Tetragonal Au2Ag3Zn3 from first principles

Au2Ag3Zn3 was built from Au2Ag3Cu3 (P4mm; itself made from AuCu3 by substitution) by replacing Cu by Zn.

VASP relaxed the cell in PBEsol, with PBE PAW potentials (Zn, Ag, Au), a 500 eV cutoff, Gaussian smearing of 0.1 eV. A copy was also relaxed with the machine-learned potential PET-MAD-S 1.6.

Computing times, on virtual CPUs of a shared server
Method | k-points | One run
PBEsol (VASP) | 9×9×5 | 2.9 min on 1 CPU
PET-MAD-S 1.6 | n/a | under 1 s on 1 CPU
One run is the wall time to compute the 8-atom cell from scratch, at fixed geometry with those k-points, plus any analysis of its bands, orbitals and charges, which differs between methods.

The density of states is a broadened average over interpolated bands, and can be 20% or more from the value at the Fermi level itself. In a related crystal, the density of states at E_F still moved on a denser k-mesh.

Tetragonal, P4mm (No. 99), with a = 4.002 Å, c = 7.833 Å
Zn 1b (1/2, 1/2, 0.001), 2c (0, 1/2, 0.751)
Ag 1b (1/2, 1/2, 0.513), 2c (0, 1/2, 0.245)
Au 1a (0, 0, 0.980), 1a (0, 0, 0.515)

Formation energy (eV/atom): PBEsol gives −0.117, PET-MAD-S 1.6 gives −0.113
Volume per atom (Å³): PBEsol gives 15.68, PET-MAD-S 1.6 gives 16.19
Bulk modulus (GPa): PET-MAD-S 1.6 gives 94
Density of states at E_F (states/eV per atom): PBEsol gives 0.28

It has no band gap in PBEsol.

At 0 K, PET-MAD-S 1.6 finds no imaginary vibration in a supercell of 32 atoms.